Crystal record: Ta6CrRu (I4/mmm)

The starting structure is a calculated one from the Alexandria database (agm005821352).

Our DFT code relaxed the cell in r2SCAN, with our DFT code's soft PAW datasets, plane waves to 500 eV, Gaussian smearing of 0.1 eV. That geometry also served for the hybrid HSE06 (our DFT code). A copy was also relaxed with PBEsol (our DFT code).

Computing times, on virtual CPUs of a shared AMD EPYC server
Method | k-points | One run
r2SCAN (our DFT code) | 8×8×8 | 46 s on 1 CPU
r2SCAN (VASP) | 8×8×8 | not given
PBEsol (our DFT code) | 8×8×8 | 34 s on 1 CPU
r2SCAN-L (VASP) | 8×8×8 | not given
MS-PBEl (VASP) | 8×8×8 | not given
r2SCAN+rVV10 (our DFT code) | 8×8×8 | 33 s on 1 CPU
HSE06 (our DFT code) | 8×8×8 | 72 s on 8 CPUs
One run is the wall time to compute the 8-atom cell from scratch, at fixed geometry with those k-points, plus any analysis of its bands, orbitals and charges, which differs between methods.

The properties listed below are for a state with no moment on Cr. HSE06 tends to make a metal's bands too wide and its moments too large, so a GGA is often nearer to measurement. The density of states is a broadened average over interpolated bands, and can be 20% or more from the value at the Fermi level itself.

The crystal is tetragonal (I4/mmm). Its primitive cell in JSON:
{"lattice_angstrom": [[-4.4924, 0.0, 0.0], [0.0, 4.4924, 0.0], [2.2462, -2.2462, -6.5795]], "species": ["Cr", "Ru", "Ta", "Ta", "Ta", "Ta", "Ta", "Ta"], "fractional": [[0.0, 0.0, 0.0], [0.5, 0.5, 0.0], [0.7527, 0.7527, 0.5053], [0.2473, 0.2473, 0.4947], [0.8825, 0.3825, 0.765], [0.1175, 0.6175, 0.235], [0.3825, 0.8825, 0.765], [0.6175, 0.1175, 0.235]]}

Property | Method and value
Formation energy (eV/atom) | r2SCAN gives −0.136, PBEsol gives −0.139
Volume per atom (Å³) | r2SCAN gives 16.60, PBEsol gives 16.27
Bulk modulus (GPa) | PBEsol gives 233
Density of states at E_F (states/eV per atom) | r2SCAN gives 0.61, HSE06 gives 0.50, PBEsol gives 0.64
Shear modulus (GPa) | PBEsol gives 93
Debye temperature from elasticity (K) | PBEsol gives 319

It has no band gap in r2SCAN. It has none in HSE06 either.

At 0 K, PBEsol finds no imaginary vibration at the zone centre.